Relaxed structures: ZrTiN2

Biaxial strain was applied to ZrTiN2 in the (010) plane. Positive strain is tensile. Indices refer to the conventional cell of the ordered crystal (C2). On the cubic axes of the simpler crystal in which Ti and Zr aren't told apart, (010) is of the type {110}. The atoms and the rest of the lattice relaxed, so that the only stress is the imposed one.

ZrTiN2 (C2), relaxed in r2SCAN:
{"group": "C2", "cell": {"a": 10.847, "b": 6.278, "c": 5.41, "beta": 109.37}, "sites": [["N", "4c", 0.1225, 0.7442, 0.2462], ["N", "4c", 0.125, 0.5056, 0.7621], ["N", "4c", 0.125, 0.2555, 0.2371], ["N", "4c", 0.1276, 0.995, 0.7542], ["Ti", "2a", 0, 0.5061, 0], ["Ti", "2b", 0, 0.7461, 0.5], ["Ti", "4c", 0.2449, 0.7484, 0.9896], ["Zr", "2a", 0, 0.9955, 0], ["Zr", "2b", 0, 0.2551, 0.5], ["Zr", "4c", 0.2486, 0.4999, 0.4979]]}

ZrTiN2 (C2), -1.5% biaxial strain in the (010) plane, relaxed in r2SCAN:
{"group": "C2", "cell": {"a": 10.685, "b": 6.344, "c": 5.329, "beta": 109.38}, "sites": [["N", "4c", 0.1227, 0.7442, 0.2466], ["N", "4c", 0.1246, 0.5054, 0.7627], ["N", "4c", 0.1253, 0.2556, 0.2363], ["N", "4c", 0.1275, 0.995, 0.7537], ["Ti", "2a", 0, 0.5071, 0], ["Ti", "2b", 0, 0.7459, 0.5], ["Ti", "4c", 0.2442, 0.7483, 0.9893], ["Zr", "2a", 0, 0.9951, 0], ["Zr", "2b", 0, 0.2552, 0.5], ["Zr", "4c", 0.2483, 0.4999, 0.4982]]}

ZrTiN2 (C2), -1.5% biaxial strain in the (010) plane, relaxed in PBEsol:
{"group": "C2", "cell": {"a": 10.607, "b": 6.296, "c": 5.292, "beta": 109.38}, "sites": [["N", "4c", 0.1224, 0.7432, 0.2463], ["N", "4c", 0.1244, 0.5062, 0.7632], ["N", "4c", 0.1253, 0.2565, 0.2353], ["N", "4c", 0.1279, 0.9942, 0.7541], ["Ti", "2a", 0, 0.5062, 0], ["Ti", "2b", 0, 0.7466, 0.5], ["Ti", "4c", 0.2452, 0.7487, 0.9918], ["Zr", "2a", 0, 0.9955, 0], ["Zr", "2b", 0, 0.2544, 0.5], ["Zr", "4c", 0.2488, 0.4998, 0.5001]]}

ZrTiN2 (C2), -3% biaxial strain in the (010) plane, relaxed in r2SCAN:
{"group": "C2", "cell": {"a": 10.522, "b": 6.413, "c": 5.248, "beta": 109.38}, "sites": [["N", "4c", 0.1229, 0.7441, 0.2471], ["N", "4c", 0.1241, 0.5053, 0.7632], ["N", "4c", 0.1256, 0.2557, 0.2355], ["N", "4c", 0.1274, 0.995, 0.7532], ["Ti", "2a", 0, 0.5079, 0], ["Ti", "2b", 0, 0.7458, 0.5], ["Ti", "4c", 0.2435, 0.7482, 0.9889], ["Zr", "2a", 0, 0.9947, 0], ["Zr", "2b", 0, 0.2553, 0.5], ["Zr", "4c", 0.2481, 0.4998, 0.4986]]}

ZrTiN2 (C2), -3% biaxial strain in the (010) plane, relaxed in PBEsol:
{"group": "C2", "cell": {"a": 10.446, "b": 6.365, "c": 5.212, "beta": 109.38}, "sites": [["N", "4c", 0.1226, 0.7432, 0.2469], ["N", "4c", 0.124, 0.5061, 0.7636], ["N", "4c", 0.1256, 0.2567, 0.2345], ["N", "4c", 0.1278, 0.9941, 0.7536], ["Ti", "2a", 0, 0.5071, 0], ["Ti", "2b", 0, 0.7464, 0.5], ["Ti", "4c", 0.2446, 0.7486, 0.9916], ["Zr", "2a", 0, 0.9952, 0], ["Zr", "2b", 0, 0.2545, 0.5], ["Zr", "4c", 0.2486, 0.4997, 0.5006]]}

ZrTiN2 (C2), -4.5% biaxial strain in the (010) plane, relaxed in r2SCAN:
{"group": "C2", "cell": {"a": 10.359, "b": 6.487, "c": 5.166, "beta": 109.38}, "sites": [["N", "4c", 0.1231, 0.7441, 0.2476], ["N", "4c", 0.1237, 0.5052, 0.7635], ["N", "4c", 0.1259, 0.2558, 0.2346], ["N", "4c", 0.1274, 0.995, 0.7527], ["Ti", "2a", 0, 0.5086, 0], ["Ti", "2b", 0, 0.7459, 0.5], ["Ti", "4c", 0.2428, 0.748, 0.9884], ["Zr", "2a", 0, 0.9944, 0], ["Zr", "2b", 0, 0.2553, 0.5], ["Zr", "4c", 0.2478, 0.4998, 0.499]]}

ZrTiN2 (C2), -4.5% biaxial strain in the (010) plane, relaxed in PBEsol:
{"group": "C2", "cell": {"a": 10.284, "b": 6.438, "c": 5.131, "beta": 109.38}, "sites": [["N", "4c", 0.1227, 0.7432, 0.2474], ["N", "4c", 0.1236, 0.5062, 0.764], ["N", "4c", 0.1258, 0.2568, 0.2337], ["N", "4c", 0.1277, 0.9939, 0.7531], ["Ti", "2a", 0, 0.5078, 0], ["Ti", "2b", 0, 0.7462, 0.5], ["Ti", "4c", 0.2441, 0.7485, 0.9915], ["Zr", "2a", 0, 0.9949, 0], ["Zr", "2b", 0, 0.2546, 0.5], ["Zr", "4c", 0.2484, 0.4997, 0.501]]}

ZrTiN2 (C2), -4.5% biaxial strain in the (010) plane, other dimensions held, relaxed in r2SCAN:
{"group": "C2", "cell": {"a": 10.359, "b": 6.277, "c": 5.166, "beta": 109.38}, "sites": [["N", "4c", 0.1224, 0.7426, 0.2467], ["N", "4c", 0.1241, 0.5062, 0.7643], ["N", "4c", 0.1253, 0.2572, 0.2337], ["N", "4c", 0.1281, 0.994, 0.7541], ["Ti", "2a", 0, 0.5063, 0], ["Ti", "2b", 0, 0.7469, 0.5], ["Ti", "4c", 0.2454, 0.7489, 0.9935], ["Zr", "2a", 0, 0.9953, 0], ["Zr", "2b", 0, 0.2541, 0.5], ["Zr", "4c", 0.2489, 0.4997, 0.5016]]}

ZrTiN2 (C2), -4.5% biaxial strain in the (010) plane, other dimensions held, relaxed in PBEsol:
{"group": "C2", "cell": {"a": 10.284, "b": 6.229, "c": 5.131, "beta": 109.38}, "sites": [["N", "4c", 0.1221, 0.7418, 0.2464], ["N", "4c", 0.1239, 0.507, 0.7647], ["N", "4c", 0.1253, 0.2581, 0.233], ["N", "4c", 0.1284, 0.9932, 0.7545], ["Ti", "2a", 0, 0.5055, 0], ["Ti", "2b", 0, 0.7474, 0.5], ["Ti", "4c", 0.2462, 0.7491, 0.9958], ["Zr", "2a", 0, 0.9957, 0], ["Zr", "2b", 0, 0.2536, 0.5], ["Zr", "4c", 0.2493, 0.4997, 0.5032]]}
